Cubic MoWCo4 from first principles

MoWCo4 was modelled from TiWCo4 (F-43m; itself made from NbCo2 by substitution) by replacing Ti by Mo.

Structure relaxed by PBEsol in the program VASP. Also run on that structure: r2SCAN (VASP) and all-electron WC (FLEUR). Relaxed separately: the machine-learned potential MACE-MPA-0.

Computing times, on virtual CPUs of a shared server
Method | k-points | One run
PBEsol (VASP) | 10×10×10 | not given
WC (FLEUR) | 10×10×10 | 24 min on 2 CPUs
r2SCAN (VASP) | 10×10×10 | not given
MACE-MPA-0 | n/a | under 1 s on 1 CPU
One run is the wall time to compute the 6-atom cell from scratch, at fixed geometry with those k-points, plus any analysis of its bands, orbitals and charges, which differs between methods.

The density of states is a broadened average over interpolated bands, and can be 20% or more from the value at the Fermi level itself. The spins were started parallel, and another order may lie lower.

Property | Method and value
Formation energy (eV/atom) | PBEsol gives −0.019, MACE-MPA-0 gives 0.031
Spin moment per atom (μB) | PBEsol gives 0.26, r2SCAN gives 1.20, WC gives 0.16
Volume per atom (Å³) | PBEsol gives 11.59, MACE-MPA-0 gives 12.00
Bulk modulus (GPa) | MACE-MPA-0 gives 226
Density of states at E_F (states/eV per atom) | PBEsol gives 1.68, r2SCAN gives 1.00, WC gives 1.70

It has no band gap in PBEsol, and the states at the Fermi level are mainly Co d. With 13×13×13 k-points in place of 10×10×10, PBEsol gives a spin moment per atom of 0.23 μB. The force field EAM disagrees on the volume per atom, giving 12.88 Å³.

At 0 K, MACE-MPA-0 finds no imaginary vibration in a supercell of 48 atoms.

{"space_group": "F-43m (No. 216)", "abc_angstrom": [6.528, 6.528, 6.528], "angles": [90, 90, 90], "sites": [["Mo", "4a", 0, 0, 0], ["Co", "16e", 0.1251, 0.1251, 0.6251], ["W", "4c", 0.25, 0.25, 0.25]]}